Crystal record: Sn2SbTe4 (Fdd2)

This crystal was built from Sn2SbSe4 (Fdd2) by replacing Se by Te.

Method
r2SCAN: meta-GGA DFT (VASP), gave the structure
PBEsol: plane-wave DFT (VASP), relaxed for itself
SevenNet-0: machine-learned potential, relaxed for itself
HLE17: meta-GGA DFT (VASP), at the r2SCAN geometry

Computing times, on virtual CPUs of a shared Intel Xeon server
Method | k-points | One run
r2SCAN (VASP) | 5×5×5 | not given
r2SCAN (GPAW) | 5×5×5 | 58 min on 8 CPUs
PBEsol (VASP) | 5×5×5 | not given
HLE17 (VASP) | 5×5×5 | not given
SevenNet-0 | n/a | under 1 s on 1 CPU
One run is the wall time to compute the 14-atom cell from scratch, at fixed geometry with those k-points, plus any analysis of its bands, orbitals and charges, which differs between methods.

HLE17 is the meta-GGA TPSS with its exchange raised by a quarter and its correlation halved, for band gaps. The density of states is a broadened average over interpolated bands, and can be 20% or more from the value at the Fermi level itself.

Properties
Method | Formation energy (eV/atom) | Volume per atom (Å³) | Bulk modulus (GPa) | Density of states within 0.4 eV of E_F (states/eV per atom)
r2SCAN | −0.146 | 34.64 | n/a | 0.36
PBEsol | −0.136 | 33.31 | n/a | 0.38
SevenNet-0 | −0.204 | 36.21 | 22 | n/a
HLE17 | n/a | n/a | n/a | 0.46

It has no band gap in r2SCAN, and the states at the Fermi level are mainly Te p and Sn s.

Stability
At 0 K, SevenNet-0 finds no imaginary vibration in a supercell of 56 atoms.

Structure
The crystal is orthorhombic (Fdd2). Its primitive cell in fractional coordinates:
a, b, c = 8.665, 8.606, 10.531 Å; α, β, γ = 52.69°, 52.17°, 75.14°
Te 0.2825 0.1917 0.0535
Te 0.1917 0.2825 0.4724
Te 0.7776 0.1965 0.0583
Te 0.1965 0.7776 0.9675
Te 0.791 0.7112 0.5386
Te 0.7112 0.791 0.9592
Te 0.2908 0.7114 0.5388
Te 0.7114 0.2908 0.459
Sn 0.7412 0.2564 0.7662
Sn 0.2564 0.7412 0.2362
Sn 0.0138 0.4838 0.9936
Sn 0.4838 0.0138 0.5088
Sb 0.772 0.772 0.228
Sb 0.022 0.022 0.478